Relaxed structures: Cr3MnSe4

A uniaxial stress strained Cr3MnSe4 along [100]. Positive strain is tensile. Indices refer to the conventional cell of the ordered crystal (P2/m). On the hexagonal axes of the simpler crystal in which Cr and Mn aren't told apart, [100] is of the type <0001>. The atoms and the rest of the lattice relaxed, so that the only stress is the imposed one.

Cr3MnSe4 (P2/m), spin-polarized, relaxed in PBEsol (GPAW):
{"group": "P2/m", "cell": {"a": 5.895, "b": 3.589, "c": 6.225, "beta": 90.08}, "sites": [["Cr", "1b", 0, 0.5, 0], ["Cr", "1e", 0.5, 0.5, 0], ["Cr", "1g", 0.5, 0, 0.5], ["Mn", "1c", 0, 0, 0.5], ["Se", "2m", 0.2508, 0, 0.1638], ["Se", "2n", 0.2567, 0.5, 0.6693]]}

Cr3MnSe4 (P2/m), +1.2% uniaxial strain along [100], spin-polarized, relaxed in PBEsol (GPAW):
{"group": "P2/m", "cell": {"a": 5.966, "b": 3.573, "c": 6.195, "beta": 90.08}, "sites": [["Cr", "1b", 0, 0.5, 0], ["Cr", "1e", 0.5, 0.5, 0], ["Cr", "1g", 0.5, 0, 0.5], ["Mn", "1c", 0, 0, 0.5], ["Se", "2m", 0.2509, 0, 0.1638], ["Se", "2n", 0.2568, 0.5, 0.6693]]}

Cr3MnSe4 (P2/m), +2.4% uniaxial strain along [100], spin-polarized, relaxed in PBEsol (GPAW):
{"group": "P2/m", "cell": {"a": 6.037, "b": 3.557, "c": 6.166, "beta": 90.09}, "sites": [["Cr", "1b", 0, 0.5, 0], ["Cr", "1e", 0.5, 0.5, 0], ["Cr", "1g", 0.5, 0, 0.5], ["Mn", "1c", 0, 0, 0.5], ["Se", "2m", 0.2511, 0, 0.1638], ["Se", "2n", 0.2569, 0.5, 0.6693]]}

Cr3MnSe4 (P2/m), +3.6% uniaxial strain along [100], spin-polarized, relaxed in PBEsol (GPAW):
{"group": "P2/m", "cell": {"a": 6.107, "b": 3.543, "c": 6.14, "beta": 90.09}, "sites": [["Cr", "1b", 0, 0.5, 0], ["Cr", "1e", 0.5, 0.5, 0], ["Cr", "1g", 0.5, 0, 0.5], ["Mn", "1c", 0, 0, 0.5], ["Se", "2m", 0.2512, 0, 0.1637], ["Se", "2n", 0.2573, 0.5, 0.6692]]}

Cr3MnSe4 (P2/m), +3.6% uniaxial strain along [100], other dimensions held, spin-polarized, relaxed in PBEsol (GPAW):
{"group": "P2/m", "cell": {"a": 6.107, "b": 3.589, "c": 6.224, "beta": 90.09}, "sites": [["Cr", "1b", 0, 0.5, 0], ["Cr", "1e", 0.5, 0.5, 0], ["Cr", "1g", 0.5, 0, 0.5], ["Mn", "1c", 0, 0, 0.5], ["Se", "2m", 0.2508, 0, 0.1634], ["Se", "2n", 0.2579, 0.5, 0.6695]]}
